Computed properties of Pb3Si4C5Ge2 (Cm)

This crystal was derived from Sn3Si4C5Ge2 (Cm; itself made from SiC by substitution) by replacing Sn by Pb.

The geometry is from PBEsol (VASP, 520 eV cutoff) under symmetry constraints. Values from the machine-learned potential MACE-MPA-0 follow a separate relaxation.

Computing times, on virtual CPUs of a shared server
Method | k-points | One run
PBEsol (VASP) | 10×10×3 | 3 min on 12 CPUs
r2SCAN (VASP) | 10×10×3 | 4.9 min on 16 CPUs
MACE-MPA-0 | n/a | under 1 s on 1 CPU
One run is the wall time to compute the 14-atom cell from scratch, at fixed geometry with those k-points, plus any analysis of its bands, orbitals and charges, which differs between methods.

An atom moved by 1.0 Å as the cell relaxed, so its bonds may not be those that it was built with. The cell's proportions changed by 24% as it relaxed. A machine-learned potential finds that this structure, once disturbed, distorts and gains at least 107 meV per atom. The density of states is a broadened average over interpolated bands, and can be 20% or more from the value at the Fermi level itself. The formation energy's elemental references include diamond-cubic C.

data_Pb3Si4C5Ge2
_symmetry_space_group_name_H-M 'Cm'
_symmetry_Int_Tables_number 8
_cell_length_a 14.586
_cell_length_b 3.159
_cell_length_c 10.29
_cell_angle_alpha 90
_cell_angle_beta 99.58
_cell_angle_gamma 90
loop_
_atom_site_label
_atom_site_fract_x
_atom_site_fract_y
_atom_site_fract_z
C1 0.0469 0 0.0286
C2 0.6584 0 0.752
C3 0.4496 0 0.7781
C4 0.0174 0 0.5526
C5 0.5529 0 0.2995
Si1 0.5364 0 0.6581
Si2 0.0401 0 0.3816
Si3 0.5355 0 0.1203
Si4 0.9509 0 0.8779
Ge1 0.8789 0 0.4706
Ge2 0.3595 0 0.0375
Pb1 0.2796 0 0.6528
Pb2 0.7676 0 0.2266
Pb3 0.1762 0 0.9139

At 0 K, MACE-MPA-0 finds it unstable, with imaginary vibration at the zone centre (down to 28i cm⁻¹). In PBEsol it is unstable against its elements.

Formation energy (eV/atom): PBEsol gives 0.502, MACE-MPA-0 gives 0.424
Volume per atom (Å³): PBEsol gives 16.70, MACE-MPA-0 gives 16.87
Density of states within 0.4 eV of E_F (states/eV per atom): PBEsol gives 0.26

It has no band gap in PBEsol.